Relaxed structures: CdSnO3

In CdSnO3, a fraction x of the Cd atoms was replaced by Zn. Every composition used one cell of 10 atoms with 2 of these sites, and the atoms and the lattice relaxed.

CdSnO3 (R-3), relaxed in AM05 (SIESTA):
{"group": "R-3", "cell": {"a": 5.53, "c": 14.987}, "sites": [["Cd", "6c", 0, 0, 0.3673], ["O", "18f", 0.0232, 0.6369, 0.422], ["Sn", "6c", 0, 0, 0.1528]]}

ZnCdSn2O6 (R3), relaxed in AM05 (SIESTA):
{"group": "R3", "cell": {"a": 5.447, "c": 14.409}, "sites": [["Cd", "3a", 0, 0, 0.3711], ["O", "9b", 0.0255, 0.6667, 0.9124], ["O", "9b", 0.028, 0.3986, 0.4175], ["Sn", "3a", 0, 0, 0.1517], ["Sn", "3a", 0, 0, 0.851], ["Zn", "3a", 0, 0, 0.6363]]}

ZnSnO3 (R-3), relaxed in AM05 (SIESTA):
{"group": "R-3", "cell": {"a": 5.342, "c": 14.054}, "sites": [["O", "18f", 0.0059, 0.7039, 0.7502], ["Sn", "6c", 0, 0, 0.1475], ["Zn", "6c", 0, 0, 0.364]]}
